Relaxed structures: ZrS

Films of ZrS with (10-10) faces were cut to different thicknesses. Each has the bulk's composition, and bare surfaces. The in-plane lattice was held at the bulk's, and all atoms relaxed.

The (10-10) surface of ZrS (P63/mmc), 5.8 Å film, relaxed in r2SCAN:
8
Lattice="3.4039 0 0 0 7.0649 0 0 0 17.8477" pbc="T T F"
S 0 1.766 6.45
Zr 1.702 0.179 7.659
Zr 1.702 3.354 7.659
S 0 5.299 8.137
S 1.702 1.766 9.711
Zr 0 3.711 10.189
Zr 0 6.886 10.189
S 1.702 5.299 11.397

The (10-10) surface of ZrS (P63/mmc), 5.8 Å film, relaxed in PBEsol:
8
Lattice="3.3586 0 0 0 7.0024 0 0 0 17.8477" pbc="T T F"
S 0 1.751 6.459
Zr 1.679 0.144 7.618
Zr 1.679 3.357 7.618
S 0 5.252 8.277
S 1.679 1.751 9.57
Zr 0 3.646 10.23
Zr 0 6.858 10.23
S 1.679 5.252 11.388

The (10-10) surface of ZrS (P63/mmc), 8.7 Å film, relaxed in r2SCAN:
12
Lattice="3.4039 0 0 0 7.0649 0 0 0 20.7564" pbc="T T F"
S 0 1.766 6.485
Zr 1.702 0.141 7.641
Zr 1.702 3.391 7.641
S 0 5.299 8.176
S 1.702 1.766 9.518
Zr 0 0 10.378
Zr 0 3.532 10.378
S 1.702 5.299 11.239
S 0 1.766 12.581
Zr 1.702 3.674 13.116
Zr 1.702 6.924 13.116
S 0 5.299 14.272

The (10-10) surface of ZrS (P63/mmc), 8.7 Å film, relaxed in PBEsol:
12
Lattice="3.3586 0 0 0 7.0024 0 0 0 20.7564" pbc="T T F"
S 0 1.751 6.502
Zr 1.679 0.107 7.583
Zr 1.679 3.394 7.583
S 0 5.252 8.342
S 1.679 1.751 9.445
Zr 0 0 10.378
Zr 0 3.501 10.378
S 1.679 5.252 11.312
S 0 1.751 12.415
Zr 1.679 3.608 13.174
Zr 1.679 6.895 13.174
S 0 5.252 14.254

The (10-10) surface of ZrS (P63/mmc), 11.6 Å film, relaxed in r2SCAN:
16
Lattice="3.4039 0 0 0 7.0649 0 0 0 23.665" pbc="T T F"
S 0 1.766 6.389
Zr 1.702 0.132 7.549
Zr 1.702 3.401 7.549
S 0 5.299 8.198
S 1.702 1.766 9.435
Zr 0 3.558 10.265
Zr 0 7.04 10.265
S 1.702 5.299 11.349
S 0 1.766 12.316
Zr 1.702 0.025 13.4
Zr 1.702 3.507 13.4
S 0 5.299 14.23
S 1.702 1.766 15.467
Zr 0 3.664 16.116
Zr 0 6.933 16.116
S 1.702 5.299 17.276

The (10-10) surface of ZrS (P63/mmc), 11.6 Å film, relaxed in PBEsol:
16
Lattice="3.3586 0 0 0 7.0024 0 0 0 23.665" pbc="T T F"
S 0 1.751 6.466
Zr 1.679 0.114 7.577
Zr 1.679 3.387 7.577
S 0 5.252 8.304
S 1.679 1.751 9.446
Zr 0 3.52 10.325
Zr 0 6.984 10.325
S 1.679 5.252 11.362
S 0 1.751 12.303
Zr 1.679 0.019 13.34
Zr 1.679 3.483 13.34
S 0 5.252 14.219
S 1.679 1.751 15.361
Zr 0 3.616 16.088
Zr 0 6.888 16.088
S 1.679 5.252 17.199
